VCuSn2 (P4/mmm)

This crystal was derived from VCuGa2 (P4/mmm) by replacing Ga by Sn.

Method
We optimised the atoms and lattice with plane-wave PBEsol in VASP, keeping the symmetry. We then ran the hybrid HSE06 (VASP) on the result. For comparison we relaxed it with the machine-learned potential PET-OMat-S.

Computing times, on virtual CPUs of a shared Intel Xeon server
Method | k-points | One run
PBEsol (VASP) | 9×9×10 | not given
r2SCAN (VASP) | 9×9×10 | not given
HSE06 (VASP) | 8×8×10 | not given
RPA@r2SCAN (VASP) | n/a | not given
PET-OMat-S | n/a | under 1 s on 1 CPU
PBEsol+DMFT (w2dynamics) | 18×12×12 | 5.8 min on 8 CPUs
One run is the wall time to compute the 4-atom cell from scratch, at fixed geometry with those k-points, plus any analysis of its bands, orbitals and charges, which differs between methods. HSE06 (VASP) takes its exact exchange from every second k-point along each axis. The RPA's time for a cell covers about twenty starts of its program, on the primitive cell and several k-meshes, which count as one run. DMFT's k-points and times are for primitive cells, which can have fewer atoms, and one run covers its bands and all the iterations of its loop.

The cell's proportions changed by 48% as it relaxed. A machine-learned potential finds that this structure, once disturbed, distorts and gains at least 18 meV per atom. The properties listed below are for a state without spin. A further run found that under PBEsol a magnetic state lies lower, so the missing moment comes from the set-up and isn't that functional's prediction. Bulk VCuSn2 was computed without spin, since parallel spins gain little or nothing in it. At its relaxed geometry under PBEsol, an antiparallel start keeps its moments and ends about 20 meV per magnetic atom lower, so the moment, gap and stability given are not the ground state's. HSE06 tends to make a metal's bands too wide and its moments too large, so a GGA is often nearer to measurement. The density of states is a broadened average over interpolated bands, and can be 20% or more from the value at the Fermi level itself.

Properties
Formation energy (eV/atom): PBEsol gives 0.168, PET-OMat-S gives 0.202
Volume per atom (Å³): PBEsol gives 17.29, PET-OMat-S gives 18.16
Bulk modulus (GPa): PBEsol gives 109
Density of states at E_F (states/eV per atom): PBEsol gives 0.88, HSE06 gives 0.47
Shear modulus (GPa): PBEsol gives 23
Debye temperature from elasticity (K): PBEsol gives 217

It has no band gap in PBEsol, and the states at the Fermi level are mainly V d. It has none in HSE06 either. N12 in the program VASP disagrees on the formation energy, giving 0.045 eV/atom. Dynamical mean-field theory (PBEsol+DMFT in w2dynamics; U = 4.9 eV and J = 0.64 eV on V d) describes the paramagnet at 600 K. Such results depend on U and J. The paramagnet is a metal whose quasiparticles are damped, so its mass enhancement is rough. It has a mass enhancement of 2.1 and unscreened d moments of up to 1.4 μB.

Stability
At 0 K, PBEsol in the program GPAW finds it unstable, with imaginary vibration at the zone centre (down to 34i cm⁻¹). In PBEsol it is unstable against its elements, as long as it has no moment. The RPA's numerical error is about 5 meV per atom in a crystal with a clear gap and 15 in one without, or at times three times that, so it doesn't resolve smaller differences. In RPA@r2SCAN (VASP), at the PBEsol geometry and so with some strain energy, this crystal's formation energy from the elements is 0.146 eV/atom.

Structure
data_VCuSn2
_symmetry_space_group_name_H-M 'P4/mmm'
_symmetry_Int_Tables_number 123
_cell_length_a 4.783
_cell_length_b 4.783
_cell_length_c 3.022
_cell_angle_alpha 90
_cell_angle_beta 90
_cell_angle_gamma 90
loop_
_atom_site_label
_atom_site_fract_x
_atom_site_fract_y
_atom_site_fract_z
V1 0 0 0
Cu1 0.5 0.5 0
Sn1 0 0.5 0.5